MgPb2Se2Te (Imm2)

The starting structure is that of PbSe (Fm-3m), with 1/3 of the Se replaced by Te and 1/3 of the Pb replaced by Mg in one ordered arrangement.

How was it computed?
The geometry is from PBEsol (VASP, 450 eV cutoff) under symmetry constraints. Single-point runs followed with the hybrid PBE0@PBE (GPAW). Values from the machine-learned potential MACE-MPA-0 follow a separate relaxation.

Computing times, on virtual CPUs of a shared server
Method | k-points | One run
PBEsol (VASP) | 6×6×6 | not given
GLLB-SC (GPAW) | 6×6×6 | 3.7 min on 2 CPUs
PBE0@PBE (GPAW) | 4×4×4 | 6.1 min on 4 CPUs
MACE-MPA-0 | n/a | under 1 s on 1 CPU
One run is the wall time to compute the 6-atom cell from scratch, at fixed geometry with those k-points, plus any analysis of its bands, orbitals and charges, which differs between methods.

A machine-learned potential finds that this structure, once disturbed, distorts and gains at least 9 meV per atom. Spin-orbit coupling is left out of the properties listed below, though the crystal holds Pb and Te.

Where are the atoms?
The crystal is orthorhombic, Imm2 (No. 44), with a = 4.212 Å, b = 6.168 Å, c = 12.801 Å. Its sites are Mg 2a (0, 0, 0.6794); Se 2b (0, 1/2, 0.3153), 2b (1/2, 0, 0.1633); Te 2b (0, 1/2, 0.0186); Pb 2a (0, 0, 0.9980), 2a (0, 0, 0.3255). Mg has 4 Se at 2.73 to 3.09 and 2 Te at 2.94 Å.

What does the calculation predict?
Property | Method and value
Band gap (eV) | PBEsol gives 0.61, PBE0@PBE gives 1.67
Formation energy (eV/atom) | PBEsol gives −0.641, MACE-MPA-0 gives −0.663
Volume per atom (Å³) | PBEsol gives 27.71, MACE-MPA-0 gives 29.07
Harmonic-mean electron mass (m_e) | PBEsol gives 0.182
Harmonic-mean hole mass (m_e) | PBEsol gives 0.18

In PBEsol the gap is indirect; the valence edge is mainly Se p and Pb s. Local-orbital rev-vdW-DF2 in the program CP2K has no result, as it failed a test of convergence.

What is known of its stability?
At 0 K, MACE-MPA-0 finds it unstable, with imaginary vibration at the zone centre (down to 121i cm⁻¹).